Computed properties of Nb3W4Mo4 (C2/m)

The starting structure is a calculated one from the Alexandria database (agm005708162).

Method
We optimised the atoms and lattice with plane-wave r2SCAN in our DFT code, keeping the symmetry. We then ran the hybrid HSE06 (our DFT code) on the result. For comparison we relaxed it with PBEsol (our DFT code) and the machine-learned potential PET-OMat-S.

Computing times, on virtual CPUs of a shared Intel Xeon server
Method | k-points | One run
r2SCAN (our DFT code) | 11×7×7 | 2.1 min on 4 CPUs
r2SCAN (VASP) | 11×7×7 | not given
PBEsol (our DFT code) | 11×7×7 | 2.1 min on 2 CPUs
r2SCAN+D3(BJ) (our DFT code) | 11×7×7 | 3 min on 6 CPUs
HSE06 (our DFT code) | 10×7×7 | 96 s on 16 CPUs
PET-OMat-S | n/a | under 1 s on 1 CPU
One run is the wall time to compute the 11-atom cell from scratch, at fixed geometry with those k-points, plus any analysis of its bands, orbitals and charges, which differs between methods.

HSE06 tends to make a metal's bands too wide and its moments too large, so a GGA is often nearer to measurement. The density of states is a broadened average over interpolated bands, and can be 20% or more from the value at the Fermi level itself.

Structure
data_Nb3W4Mo4
_symmetry_space_group_name_H-M 'C2/m'
_symmetry_Int_Tables_number 12
_cell_length_a 28.775
_cell_length_b 4.509
_cell_length_c 2.766
_cell_angle_alpha 90
_cell_angle_beta 93.77
_cell_angle_gamma 90
loop_
_atom_site_label
_atom_site_fract_x
_atom_site_fract_y
_atom_site_fract_z
Nb1 0 0 0
Nb2 0.6372 0 0.096
Mo1 0.1828 0 0.4539
Mo2 0.5458 0 0.367
W1 0.0911 0 0.7195
W2 0.272 0 0.1865

Properties
Property | r2SCAN | HSE06 | PBEsol | PET-OMat-S
Formation energy (eV/atom) | −0.067 | n/a | −0.070 | −0.058
Volume per atom (Å³) | 16.28 | n/a | 15.97 | 16.52
Bulk modulus (GPa) | n/a | n/a | n/a | 246
Density of states within 0.4 eV of E_F (states/eV per atom) | 0.46 | 0.38 | 0.48 | n/a
Highest phonon at Γ (cm⁻¹) | n/a | n/a | 257 | 249

It has no band gap in r2SCAN, and the states at the Fermi level are mainly Mo d, W d and Nb d. It has none in HSE06 either.

Stability
At 0 K, PBEsol finds no imaginary vibration at the zone centre.